Relaxed structures: Nb3Se4

In Nb3Se4, every Nb atom was replaced by Sb or W. Each began in the structure of Nb3Se4, and the atoms and the lattice relaxed within its symmetry.

Sb3Se4 (P63/m), unstable to distortion according to a learned potential, relaxed in PBEsol (our DFT code):
{"group": "P6_3/m", "cell": {"a": 10.558, "c": 3.892}, "sites": [["Sb", "6h", 0.1067, 0.6592, 0.75], ["Se", "2c", "1/3", "2/3", 0.25], ["Se", "6h", 0.0391, 0.2796, 0.75]]}

Sb3Se4 (P63/m), unstable to distortion according to a learned potential, relaxed in r2SCAN+SOC (our DFT code):
{"group": "P6_3/m", "cell": {"a": 10.823, "c": 3.95}, "sites": [["Sb", "6h", 0.1132, 0.6689, 0.75], ["Se", "2c", "1/3", "2/3", 0.25], ["Se", "6h", 0.0374, 0.2844, 0.75]]}

Sb3Se4 (P63/m), unstable to distortion according to a learned potential, relaxed in HSE06 (our DFT code):
{"group": "P6_3/m", "cell": {"a": 10.753, "c": 3.909}, "sites": [["Sb", "6h", 0.1105, 0.6657, 0.75], ["Se", "2c", "1/3", "2/3", 0.25], ["Se", "6h", 0.0384, 0.2851, 0.75]]}

W3Se4 (P63/m), relaxed in PBEsol (our DFT code):
{"group": "P6_3/m", "cell": {"a": 9.841, "c": 3.295}, "sites": [["Se", "2c", "1/3", "2/3", 0.25], ["Se", "6h", 0.0562, 0.3311, 0.75], ["W", "6h", 0.1043, 0.6133, 0.75]]}

W3Se4 (P63/m), relaxed in r2SCAN+SOC (our DFT code):
{"group": "P6_3/m", "cell": {"a": 9.991, "c": 3.34}, "sites": [["Se", "2c", "1/3", "2/3", 0.25], ["Se", "6h", 0.0537, 0.3331, 0.75], ["W", "6h", 0.1009, 0.61, 0.75]]}

W3Se4 (P63/m), relaxed in HSE06 (our DFT code):
{"group": "P6_3/m", "cell": {"a": 9.914, "c": 3.312}, "sites": [["Se", "2c", "1/3", "2/3", 0.25], ["Se", "6h", 0.0542, 0.3328, 0.75], ["W", "6h", 0.1029, 0.6111, 0.75]]}

W3Se4 (P63/m), relaxed in vdW-DF-cx (SIESTA):
{"group": "P6_3/m", "cell": {"a": 9.956, "c": 3.345}, "sites": [["Se", "2c", "1/3", "2/3", 0.25], ["Se", "6h", 0.0574, 0.3288, 0.75], ["W", "6h", 0.0995, 0.6107, 0.75]]}

W3Se4 (P63/m), held on the lattice of Nb3Se4, relaxed in r2SCAN (our DFT code):
{"group": "P6_3/m", "cell": {"a": 10.12, "c": 3.477}, "sites": [["Se", "2c", "1/3", "2/3", 0.25], ["Se", "6h", 0.0532, 0.3382, 0.75], ["W", "6h", 0.0959, 0.6062, 0.75]]}

W3Se4 (P63/m), held on the lattice of Nb3Se4, relaxed in PBEsol (our DFT code):
{"group": "P6_3/m", "cell": {"a": 9.992, "c": 3.428}, "sites": [["Se", "2c", "1/3", "2/3", 0.25], ["Se", "6h", 0.0537, 0.3363, 0.75], ["W", "6h", 0.1014, 0.61, 0.75]]}

W3Se4 (P63/m), held on the lattice of Nb3Se4, relaxed in r2SCAN+SOC (our DFT code):
{"group": "P6_3/m", "cell": {"a": 10.12, "c": 3.476}, "sites": [["Se", "2c", "1/3", "2/3", 0.25], ["Se", "6h", 0.0532, 0.3381, 0.75], ["W", "6h", 0.0962, 0.6065, 0.75]]}

W3Se4 (P63/m), held on the lattice of Nb3Se4, relaxed in HSE06 (our DFT code):
{"group": "P6_3/m", "cell": {"a": 10.047, "c": 3.457}, "sites": [["Se", "2c", "1/3", "2/3", 0.25], ["Se", "6h", 0.0524, 0.3373, 0.75], ["W", "6h", 0.0984, 0.6075, 0.75]]}
